Relaxed structures: MgZr3

Films of MgZr3 were cut with (001) or (100) faces. Each has the bulk's composition, and bare surfaces. Indices refer to the conventional cell of the ordered crystal (Pmmn). On the hexagonal axes of the simpler crystal in which Mg and Zr aren't told apart, (001) is of the type {10-10} and (100) is of the type {0001}. The in-plane lattice was held at the bulk's, and all atoms relaxed.

MgZr3 (Pmmn), relaxed in LDA (our DFT code):
{"group": "Pmmn", "origin": 2, "cell": {"a": 5.089, "b": 6.129, "c": 5.421}, "sites": [["Mg", "2a", 0.25, 0.25, 0.1642], ["Zr", "2b", 0.25, 0.75, 0.1592], ["Zr", "4e", 0.25, 0.5016, 0.6621]]}

MgZr3 (Pmmn), relaxed in r2SCAN+SOC (our DFT code):
{"group": "Pmmn", "origin": 2, "cell": {"a": 5.182, "b": 6.271, "c": 5.593}, "sites": [["Mg", "2a", 0.25, 0.25, 0.1629], ["Zr", "2b", 0.25, 0.75, 0.1547], ["Zr", "4e", 0.25, 0.502, 0.6598]]}

MgZr3 (Pmmn), relaxed in MS-B86bl (VASP):
{"group": "Pmmn", "origin": 2, "cell": {"a": 5.189, "b": 6.281, "c": 5.587}, "sites": [["Mg", "2a", 0.25, 0.25, 0.1627], ["Zr", "2b", 0.25, 0.75, 0.1587], ["Zr", "4e", 0.25, 0.5015, 0.6598]]}

The (001) surface of MgZr3 (Pmmn), 11.0 Å film, relaxed in r2SCAN (our DFT code):
16
Lattice="5.1811 0 0 0 6.2696 0 0 0 22.2304" pbc="T T F"
Zr 2.591 0 6.428
Mg 2.591 3.135 6.447
Zr 0 1.517 7.587
Zr 0 4.753 7.587
Zr 2.591 1.535 9.097
Zr 2.591 4.735 9.097
Zr 0 3.135 10.23
Mg 0 0 10.283
Mg 2.591 3.135 11.948
Zr 2.591 0 12
Zr 0 1.6 13.134
Zr 0 4.67 13.134
Zr 2.591 1.618 14.643
Zr 2.591 4.652 14.643
Mg 0 0 15.783
Zr 0 3.135 15.803

The (001) surface of MgZr3 (Pmmn), 11.0 Å film, relaxed in PBEsol (GPAW):
16
Lattice="5.1265 0 0 0 6.1872 0 0 0 22.2304" pbc="T T F"
Zr 2.563 0 6.536
Mg 2.563 3.094 6.484
Zr 0 1.501 7.623
Zr 0 4.687 7.623
Zr 2.563 1.526 9.156
Zr 2.563 4.661 9.156
Zr 0 3.094 10.226
Mg 0 0 10.292
Mg 2.563 3.094 11.938
Zr 2.563 0 12.004
Zr 0 1.567 13.074
Zr 0 4.62 13.074
Zr 2.563 1.593 14.607
Zr 2.563 4.594 14.607
Mg 0 0 15.747
Zr 0 3.094 15.694

The (001) surface of MgZr3 (Pmmn), 11.0 Å film, relaxed in LDA (our DFT code):
16
Lattice="5.0899 0 0 0 6.1286 0 0 0 22.2304" pbc="T T F"
Mg 2.545 3.064 6.532
Zr 2.545 0 6.604
Zr 0 1.489 7.662
Zr 0 4.64 7.662
Zr 2.545 1.516 9.187
Zr 2.545 4.613 9.187
Zr 0 3.064 10.24
Mg 0 0 10.301
Mg 2.545 3.064 11.93
Zr 2.545 0 11.991
Zr 0 1.549 13.043
Zr 0 4.58 13.043
Zr 2.545 1.576 14.568
Zr 2.545 4.553 14.568
Zr 0 3.064 15.626
Mg 0 0 15.698

The (001) surface of MgZr3 (Pmmn), 11.0 Å film, relaxed in r2SCAN+SOC (our DFT code):
16
Lattice="5.1819 0 0 0 6.2711 0 0 0 22.2304" pbc="T T F"
Zr 2.591 0 6.428
Mg 2.591 3.136 6.446
Zr 0 1.518 7.585
Zr 0 4.753 7.585
Zr 2.591 1.535 9.098
Zr 2.591 4.736 9.098
Zr 0 3.136 10.231
Mg 0 0 10.282
Mg 2.591 3.136 11.949
Zr 2.591 0 12
Zr 0 1.6 13.132
Zr 0 4.671 13.132
Zr 2.591 1.618 14.645
Zr 2.591 4.653 14.645
Mg 0 0 15.785
Zr 0 3.136 15.802

The (001) surface of MgZr3 (Pmmn), 11.0 Å film, relaxed in MS-B86bl (VASP):
16
Lattice="5.1888 0 0 0 6.2808 0 0 0 22.2304" pbc="T T F"
Mg 2.594 3.14 6.434
Zr 2.594 0 6.453
Zr 0 1.518 7.573
Zr 0 4.763 7.573
Zr 2.594 1.543 9.114
Zr 2.594 4.738 9.114
Zr 0 3.14 10.205
Mg 0 0 10.279
Zr 2.594 0 12.025
Mg 2.594 3.14 11.951
Zr 0 1.598 13.116
Zr 0 4.683 13.116
Zr 2.594 1.622 14.657
Zr 2.594 4.659 14.657
Mg 0 0 15.796
Zr 0 3.14 15.778

The (100) surface of MgZr3 (Pmmn), 10.3 Å film, relaxed in r2SCAN (our DFT code):
16
Lattice="6.2696 0 0 0 5.5936 0 0 0 20.701" pbc="T T F"
Mg 0 4.633 6.414
Zr 1.684 1.834 6.608
Zr 4.586 1.834 6.608
Zr 3.135 4.733 6.606
Zr 0 0.859 8.912
Zr 1.575 3.655 8.98
Zr 4.695 3.655 8.98
Mg 3.135 0.875 9.143
Mg 0 4.719 11.558
Zr 1.56 1.938 11.721
Zr 4.709 1.938 11.721
Zr 3.135 4.735 11.789
Zr 0 0.86 14.095
Zr 1.451 3.759 14.093
Zr 4.819 3.759 14.093
Mg 3.135 0.961 14.287

The (100) surface of MgZr3 (Pmmn), 10.3 Å film, relaxed in PBEsol (GPAW):
16
Lattice="6.1872 0 0 0 5.4851 0 0 0 20.701" pbc="T T F"
Mg 0 4.523 6.409
Zr 1.655 1.783 6.64
Zr 4.532 1.783 6.64
Zr 3.094 4.614 6.66
Zr 0 0.849 8.925
Zr 1.553 3.569 9
Zr 4.634 3.569 9
Mg 3.094 0.848 9.159
Mg 0 4.637 11.542
Zr 1.54 1.916 11.701
Zr 4.647 1.916 11.701
Zr 3.094 4.637 11.776
Zr 0 0.871 14.041
Zr 1.439 3.702 14.061
Zr 4.748 3.702 14.061
Mg 3.094 0.963 14.292

The (100) surface of MgZr3 (Pmmn), 10.3 Å film, relaxed in LDA (our DFT code):
16
Lattice="6.1286 0 0 0 5.4223 0 0 0 20.701" pbc="T T F"
Mg 0 4.463 6.433
Zr 1.64 1.755 6.674
Zr 4.488 1.755 6.674
Zr 3.064 4.557 6.699
Zr 0 0.836 8.934
Zr 1.538 3.527 9.014
Zr 4.591 3.527 9.014
Mg 3.064 0.837 9.174
Mg 0 4.585 11.527
Zr 1.527 1.895 11.687
Zr 4.602 1.895 11.687
Zr 3.064 4.587 11.767
Zr 0 0.866 14.002
Zr 1.424 3.667 14.027
Zr 4.705 3.667 14.027
Mg 3.064 0.959 14.268

The (100) surface of MgZr3 (Pmmn), 10.3 Å film, relaxed in r2SCAN+SOC (our DFT code):
16
Lattice="6.2711 0 0 0 5.5933 0 0 0 20.701" pbc="T T F"
Mg 0 4.634 6.415
Zr 1.684 1.837 6.608
Zr 4.587 1.837 6.608
Zr 3.136 4.734 6.605
Zr 0 0.861 8.912
Zr 1.575 3.657 8.981
Zr 4.696 3.657 8.981
Mg 3.136 0.876 9.143
Mg 0 4.717 11.558
Zr 1.561 1.936 11.72
Zr 4.71 1.936 11.72
Zr 3.136 4.733 11.789
Zr 0 0.859 14.096
Zr 1.451 3.757 14.093
Zr 4.82 3.757 14.093
Mg 3.136 0.959 14.286

The (100) surface of MgZr3 (Pmmn), 10.3 Å film, relaxed in MS-B86bl (VASP):
16
Lattice="6.2808 0 0 0 5.5863 0 0 0 20.701" pbc="T T F"
Mg 0 4.621 6.397
Zr 1.683 1.829 6.595
Zr 4.598 1.829 6.595
Zr 3.14 4.708 6.604
Zr 0 0.877 8.909
Zr 1.58 3.644 8.979
Zr 4.701 3.644 8.979
Mg 3.14 0.87 9.139
Mg 0 4.716 11.562
Zr 1.561 1.942 11.722
Zr 4.72 1.942 11.722
Zr 3.14 4.709 11.792
Zr 0 0.879 14.098
Zr 1.458 3.757 14.106
Zr 4.823 3.757 14.106
Mg 3.14 0.965 14.304
